Crystal record: EuSnNSb (P3m1)

EuSnNSb was derived from EuSnNAs (P3m1; itself made from GaN by substitution) by replacing As by Sb.

How was it computed?
We optimised the atoms and lattice with plane-wave PBE in VASP, keeping the symmetry. We then ran r2SCAN (VASP) on the result. For comparison we relaxed it with the machine-learned potential SevenNet-0.

Computing times, on virtual CPUs of a shared server
Method | k-points | One run
PBE (VASP) | 11×11×5 | 2.5 min on 8 CPUs
r2SCAN (VASP) | 11×11×5 | 13 min on 4 CPUs
SevenNet-0 | n/a | under 1 s on 1 CPU
One run is the wall time to compute the 4-atom cell from scratch, at fixed geometry with those k-points, plus any analysis of its bands, orbitals and charges, which differs between methods.

The density of states is a broadened average over interpolated bands, and can be 20% or more from the value at the Fermi level itself. The orbitals' densities at the program's own Fermi level add up to more than the PBE density of states. Two such values in three are over 10% too low, and some by half. PBE: Without U the 4f levels lie too near the Fermi level. r2SCAN: Without U the 4f levels lie too near the Fermi level. The Fermi velocity is from interpolated bands, which at times puts it 10 to 20% too low. Bulk EuSnNSb was computed with parallel spins. At its relaxed geometry under PBE, one antiparallel start ends about 30 meV per magnetic atom higher, and no other order was tried.

Where are the atoms?
{"space_group": "P3m1 (No. 156)", "abc_angstrom": [3.711, 3.711, 8.273], "angles": [90, 90, 120], "sites": [["N", "1b", 0.3333, 0.6667, 0.8908], ["Sb", "1a", 0, 0, 0.3019], ["Sn", "1a", 0, 0, 0.9516], ["Eu", "1b", 0.3333, 0.6667, 0.6057]]}

What does the calculation predict?
Property | PBE | SevenNet-0 | r2SCAN
Formation energy (eV/atom) | −0.022 | −0.093 | n/a
Spin moment per atom (μB) | 1.74 | n/a | 1.75
Volume per atom (Å³) | 24.67 | 24.42 | n/a
Density of states at E_F (states/eV per atom) | 0.53 | n/a | 0.47
Mean Fermi velocity (10⁵ m/s) | 3.3 | n/a | 3.8

It has no band gap in PBE.

What is known of its stability?
At 0 K, SevenNet-0 finds a vibration that is very soft or unstable.